Crystal record: Mg2ZnHg7S6Se4 (C2)

This crystal was built from CdZn4S3Se2 (I-4m2; itself made from ZnS by substitution) by replacing Cd by Mg, then replacing 87.5% of the Zn by Hg in an ordered pattern.

VASP relaxed the cell in HSE06, with PBE PAW potentials (Mg, S, Zn, Se, Hg), a 450 eV cutoff, Gaussian smearing of 0.02 eV, 25% exact exchange screened at 0.2 1/Å, and energies, forces and stresses corrected to twice the k-points along each axis by r2SCAN's change. A copy was also relaxed with r2SCAN (VASP).

Computing times, on virtual CPUs of a shared Intel Xeon server
Method | k-points | One run
HSE06 (VASP) | 2×2×2 | 9.3 min on 16 CPUs
r2SCAN (VASP) | 4×4×4 | 5.7 min on 16 CPUs
revPBE0 (VASP) | 2×2×2 | 5.8 min on 16 CPUs
One run is the wall time to compute the 20-atom cell from scratch, at fixed geometry with those k-points, plus any analysis of its bands, orbitals and charges, which differs between methods. Semilocal runs correct the energies, forces and stresses of HSE06 (VASP) for a coarse k-mesh, and a single run's time leaves them out.

Spin-orbit coupling is left out of the properties listed below, though the crystal holds Hg. The formation energy's elemental references include the S8 molecule. The HSE06 k-mesh is coarse, which can put its gap about 0.1 eV off.

Band gap (eV): HSE06 gives 1.04, r2SCAN gives 0.49
Formation energy (eV/atom): HSE06 gives −0.536, r2SCAN gives −0.524
Volume per atom (Å³): HSE06 gives 26.04, r2SCAN gives 26.04

In HSE06 the gap is direct in this ordered cell; the valence edge is mainly Se p and S p. revPBE0 typically makes a semiconductor's gap 0.6 eV too wide. The hybrid revPBE0 in the program VASP disagrees on the band gap, giving 1.71 eV. PBEsol in the program VASP disagrees on the band gap, giving 0.09 eV.

At 0 K, the machine-learned potential PET-OMat-S finds no imaginary vibration in a supercell of 80 atoms.

The crystal is monoclinic, C2 (No. 5), with a = 5.934 Å, b = 29.588 Å, c = 5.933 Å, β = 90.0°. Its sites are S 4c (0.252, 0.3459, 0.253), 4c (0.265, 0.7457, 0.235), 4c (0.236, 0.1562, 0.235); Hg 2b (0, 0.8973, 1/2), 2a (0, 0.3949, 0), 2a (0, 0.7958, 0), 2b (0, 0.2957, 1/2), 2b (0, 0.7010, 1/2), 2a (0, 0.6060, 0), 2b (0, 0.1062, 1/2); Zn 2a (0, 0.2009, 0); Se 4c (0.251, 0.0508, 0.748), 4c (0.251, 0.9513, 0.247); Mg 2a (0, 0.0015, 0), 2b (0, 0.5006, 1/2).